Crystal record: Ti2Rh2ZnGa (C2/m)

This crystal was built from TiRhZn (Cmcm) by replacing 50% of the Zn by Cu in an ordered pattern, then replacing Cu by Ga.

Method
r2SCAN: meta-GGA DFT (VASP), gave the structure
MACE-MPA-0: machine-learned potential, relaxed for itself

Computing times, on virtual CPUs of a shared Intel Xeon server
Method | k-points | One run
r2SCAN (VASP) | 11×11×8 | not given
SCAN+rVV10 (VASP) | 11×11×8 | not given
MS2 (GPAW) | 11×11×8 | 6.9 min on 8 CPUs
MACE-MPA-0 | n/a | under 1 s on 1 CPU
One run is the wall time to compute the 6-atom cell from scratch, at fixed geometry with those k-points, plus any analysis of its bands, orbitals and charges, which differs between methods.

A machine-learned potential finds that this structure, once disturbed, distorts and gains at least 10 meV per atom. Optical values are for the mean permittivity over polarisations, from direct transitions, broadened by 0.1 eV or more, and lack excitons, local fields and phonons. They have a k-mesh of their own (18×18×14), which can leave them a few per cent off. Free electrons have Gaussian fillings of 0.2 eV here, and an assumed damping of 0.1 eV. In tests on known metals, the reflectance of orange or red light was typically 5 points off, but up to 30 in coloured ones such as copper and gold. In tests on known crystals, the index and extinction at 193 nm were typically 0.1 off, and at times 0.6. The density of states is a broadened average over interpolated bands, and can be 20% or more from the value at the Fermi level itself.

Structure
data_Ti2Rh2ZnGa
_symmetry_space_group_name_H-M 'C2/m'
_symmetry_Int_Tables_number 12
_cell_length_a 8.378
_cell_length_b 4.213
_cell_length_c 5.091
_cell_angle_alpha 90
_cell_angle_beta 90.24
_cell_angle_gamma 90
loop_
_atom_site_label
_atom_site_fract_x
_atom_site_fract_y
_atom_site_fract_z
Ti1 0.2932 0 0.2517
Ga1 0 0 0
Zn1 0 0 0.5
Rh1 0.6078 0 0.2486

Stability
At 0 K, MACE-MPA-0 finds it unstable, with imaginary vibration in a supercell of 48 atoms (down to 38i cm⁻¹).

Properties
Property | r2SCAN | MACE-MPA-0
Formation energy (eV/atom) | −0.694 | −0.645
Volume per atom (Å³) | 14.97 | 15.18
Reflectance at 589 nm (%) | 52.7 | n/a
Refractive index at 589 nm | 3.72 | n/a
Extinction coefficient at 193 nm | 2.15 | n/a
Bulk modulus (GPa) | n/a | 160
Density of states at E_F (states/eV per atom) | 0.55 | n/a

It has no band gap in r2SCAN, and the states at the Fermi level are mainly Ti d and Rh d.